Relaxed structures: CuZr

A uniaxial stress strained CuZr along [001]. Positive strain is tensile. The atoms and the rest of the lattice relaxed, so that the only stress is the imposed one.

CuZr (Cm), -1.5% uniaxial strain along [001], relaxed in r2SCAN (VASP):
{"group": "Cm", "cell": {"a": 6.598, "b": 8.269, "c": 5.194, "beta": 102.02}, "sites": [["Cu", "2a", 0.2149, 0.5, 0.4552], ["Cu", "2a", 0.3011, 0, 0.4369], ["Cu", "4b", 0.1989, 0.2496, 0.1466], ["Zr", "2a", 0.4094, 0.5, 0.0132], ["Zr", "2a", 0.4122, 0, 0.9776], ["Zr", "4b", 0.044, 0.2218, 0.5897]]}

CuZr (Cm), -1.5% uniaxial strain along [001], relaxed in PBEsol (VASP):
{"group": "Cm", "cell": {"a": 6.431, "b": 8.174, "c": 5.304, "beta": 104.23}, "sites": [["Cu", "2a", 0.218, 0.5, 0.4481], ["Cu", "2a", 0.3023, 0, 0.4339], ["Cu", "4b", 0.1963, 0.2498, 0.1527], ["Zr", "2a", 0.407, 0.5, 0.0045], ["Zr", "2a", 0.4092, 0, 0.9765], ["Zr", "4b", 0.0473, 0.2227, 0.5935]]}

CuZr (Cm), -3% uniaxial strain along [001], relaxed in r2SCAN (VASP):
{"group": "Cm", "cell": {"a": 6.63, "b": 8.312, "c": 5.116, "beta": 101.28}, "sites": [["Cu", "2a", 0.2133, 0.5, 0.4581], ["Cu", "2a", 0.2986, 0, 0.4374], ["Cu", "4b", 0.2008, 0.2497, 0.1442], ["Zr", "2a", 0.4107, 0.5, 0.0162], ["Zr", "2a", 0.4138, 0, 0.9771], ["Zr", "4b", 0.0427, 0.2223, 0.5891]]}

CuZr (Cm), -3% uniaxial strain along [001], relaxed in PBEsol (VASP):
{"group": "Cm", "cell": {"a": 6.468, "b": 8.199, "c": 5.224, "beta": 103.06}, "sites": [["Cu", "2a", 0.2154, 0.5, 0.452], ["Cu", "2a", 0.3013, 0, 0.434], ["Cu", "4b", 0.198, 0.2498, 0.1502], ["Zr", "2a", 0.4096, 0.5, 0.0092], ["Zr", "2a", 0.4117, 0, 0.9753], ["Zr", "4b", 0.0447, 0.222, 0.5923]]}

CuZr (Cm), -4.5% uniaxial strain along [001], relaxed in r2SCAN (VASP):
{"group": "Cm", "cell": {"a": 6.659, "b": 8.361, "c": 5.037, "beta": 100.58}, "sites": [["Cu", "2a", 0.2117, 0.5, 0.4614], ["Cu", "2a", 0.296, 0, 0.4383], ["Cu", "4b", 0.2027, 0.2498, 0.1412], ["Zr", "2a", 0.4121, 0.5, 0.0192], ["Zr", "2a", 0.4157, 0, 0.9773], ["Zr", "4b", 0.0413, 0.2229, 0.5885]]}

CuZr (Cm), -4.5% uniaxial strain along [001], relaxed in PBEsol (VASP):
{"group": "Cm", "cell": {"a": 6.505, "b": 8.233, "c": 5.144, "beta": 102.15}, "sites": [["Cu", "2a", 0.2129, 0.5, 0.4558], ["Cu", "2a", 0.3001, 0, 0.4343], ["Cu", "4b", 0.1998, 0.2498, 0.1475], ["Zr", "2a", 0.4116, 0.5, 0.0134], ["Zr", "2a", 0.4139, 0, 0.9743], ["Zr", "4b", 0.0427, 0.2216, 0.5914]]}

CuZr (Cm), -4.5% uniaxial strain along [001], other dimensions held, relaxed in r2SCAN (VASP):
{"group": "Cm", "cell": {"a": 6.549, "b": 8.232, "c": 5.035, "beta": 102.18}, "sites": [["Cu", "2a", 0.2106, 0.5, 0.4607], ["Cu", "2a", 0.2994, 0, 0.4359], ["Cu", "4b", 0.2013, 0.2499, 0.1441], ["Zr", "2a", 0.4107, 0.5, 0.0152], ["Zr", "2a", 0.4155, 0, 0.9753], ["Zr", "4b", 0.0424, 0.2208, 0.5901]]}

CuZr (Cm), -4.5% uniaxial strain along [001], other dimensions held, relaxed in PBEsol (VASP):
{"group": "Cm", "cell": {"a": 6.378, "b": 8.158, "c": 5.142, "beta": 105.29}, "sites": [["Cu", "2a", 0.2144, 0.5, 0.4535], ["Cu", "2a", 0.3031, 0, 0.4333], ["Cu", "4b", 0.197, 0.2502, 0.1503], ["Zr", "2a", 0.4067, 0.5, 0.0064], ["Zr", "2a", 0.4107, 0, 0.9739], ["Zr", "4b", 0.0473, 0.2209, 0.5939]]}
